Relaxed structures: AlSc4N5

Biaxial strain was applied to AlSc4N5 in the (0001) plane. Positive strain is tensile. Indices refer to the conventional cell of the ordered crystal (R-3m). On the cubic axes of the simpler crystal in which Sc and Al aren't told apart, (0001) is of the type {111}. The atoms and the rest of the lattice relaxed, so that the only stress is the imposed one.

AlSc4N5 (R-3m), -1% biaxial strain in the (0001) plane, relaxed in r2SCAN:
{"group": "R-3m", "cell": {"a": 3.094, "c": 38.289}, "sites": [["Al", "3b", 0, 0, 0.5], ["N", "3a", 0, 0, 0], ["N", "6c", 0, 0, 0.1961], ["N", "6c", 0, 0, 0.4019], ["Sc", "6c", 0, 0, 0.103], ["Sc", "6c", 0, 0, 0.299]]}

AlSc4N5 (R-3m), -1% biaxial strain in the (0001) plane, relaxed in PBE:
{"group": "R-3m", "cell": {"a": 3.107, "c": 38.418}, "sites": [["Al", "3b", 0, 0, 0.5], ["N", "3a", 0, 0, 0], ["N", "6c", 0, 0, 0.1962], ["N", "6c", 0, 0, 0.4019], ["Sc", "6c", 0, 0, 0.1029], ["Sc", "6c", 0, 0, 0.2991]]}

AlSc4N5 (R-3m), +1% biaxial strain in the (0001) plane, relaxed in r2SCAN:
{"group": "R-3m", "cell": {"a": 3.156, "c": 37.994}, "sites": [["Al", "3b", 0, 0, 0.5], ["N", "3a", 0, 0, 0], ["N", "6c", 0, 0, 0.1962], ["N", "6c", 0, 0, 0.4019], ["Sc", "6c", 0, 0, 0.1029], ["Sc", "6c", 0, 0, 0.299]]}

AlSc4N5 (R-3m), +2% biaxial strain in the (0001) plane, relaxed in r2SCAN:
{"group": "R-3m", "cell": {"a": 3.188, "c": 37.848}, "sites": [["Al", "3b", 0, 0, 0.5], ["N", "3a", 0, 0, 0], ["N", "6c", 0, 0, 0.1963], ["N", "6c", 0, 0, 0.4019], ["Sc", "6c", 0, 0, 0.1029], ["Sc", "6c", 0, 0, 0.2991]]}

AlSc4N5 (R-3m), +2% biaxial strain in the (0001) plane, other dimensions held, relaxed in r2SCAN:
{"group": "R-3m", "cell": {"a": 3.188, "c": 38.141}, "sites": [["Al", "3b", 0, 0, 0.5], ["N", "3a", 0, 0, 0], ["N", "6c", 0, 0, 0.1963], ["N", "6c", 0, 0, 0.4019], ["Sc", "6c", 0, 0, 0.1029], ["Sc", "6c", 0, 0, 0.2991]]}

AlSc4N5 (R-3m), +2% biaxial strain in the (0001) plane, other dimensions held, relaxed in PBE:
{"group": "R-3m", "cell": {"a": 3.201, "c": 38.267}, "sites": [["Al", "3b", 0, 0, 0.5], ["N", "3a", 0, 0, 0], ["N", "6c", 0, 0, 0.1964], ["N", "6c", 0, 0, 0.4018], ["Sc", "6c", 0, 0, 0.1028], ["Sc", "6c", 0, 0, 0.2991]]}
